Computed properties of Nb4CN (Cmmm)

This crystal was modelled from Hf4CN (Cmmm; itself made from Hf2N by substitution) by replacing Hf by Nb.

Method
Our DFT code relaxed the cell in r2SCAN, with our DFT code's soft PAW datasets, plane waves to 500 eV, Gaussian smearing of 0.1 eV. A copy was also relaxed with the hybrid HSE06 (our DFT code), PBEsol (our DFT code) and the machine-learned potential PET-OMAD-S.

Computing times, on virtual CPUs of a shared AMD EPYC server
Method | k-points | One run
r2SCAN (our DFT code) | 7×7×11 | 38 s on 1 CPU
r2SCAN (VASP) | 7×7×11 | not given
PBEsol (our DFT code) | 7×7×11 | 26 s on 1 CPU
r2SCAN+D3(BJ)-ATM (our DFT code) | 7×7×11 | 22 s on 1 CPU
MS1 (VASP) | 7×7×11 | not given
HSE06 (our DFT code) | 6×6×9 | 59 s on 2 CPUs
PET-OMAD-S | n/a | under 1 s on 1 CPU
One run is the wall time to compute the 6-atom cell from scratch, at fixed geometry with those k-points, plus any analysis of its bands, orbitals and charges, which differs between methods.

A machine-learned potential finds that this structure, once disturbed, distorts and gains at least 88 meV per atom. The formation energy's elemental references include diamond-cubic C. HSE06 tends to make a metal's bands too wide and its moments too large, so a GGA is often nearer to measurement. The density of states is a broadened average over interpolated bands, and can be 20% or more from the value at the Fermi level itself.

Properties
Property | Method and value
Formation energy (eV/atom) | r2SCAN gives −0.740, HSE06 gives −0.755, PBEsol gives −0.731, PET-OMAD-S gives −0.765
Volume per atom (Å³) | r2SCAN gives 13.97, HSE06 gives 13.72, PBEsol gives 13.69, PET-OMAD-S gives 13.70
Density of states at E_F (states/eV per atom) | r2SCAN gives 0.63, HSE06 gives 0.50, PBEsol gives 0.64
Highest phonon at Γ (cm⁻¹) | r2SCAN gives 677, HSE06 gives 699, PBEsol gives 700, PET-OMAD-S gives 763

It has no band gap in r2SCAN, and the states at the Fermi level are mainly Nb d. It has none in HSE06 either.

Stability
At 0 K, r2SCAN finds it unstable, with imaginary vibration at the zone centre (down to 69i cm⁻¹).

Structure
The crystal is orthorhombic (Cmmm). Its primitive cell in POSCAR format:
Nb4CN
1.0
3.6655 -3.621 0
3.6655 3.621 0
0 0 3.1568
C N Nb
1 1 4
Direct
0 0 0
0.5 0.5 0.5
0.7063 0.2937 0
0.2937 0.7063 0
0.7921 0.7921 0.5
0.2079 0.2079 0.5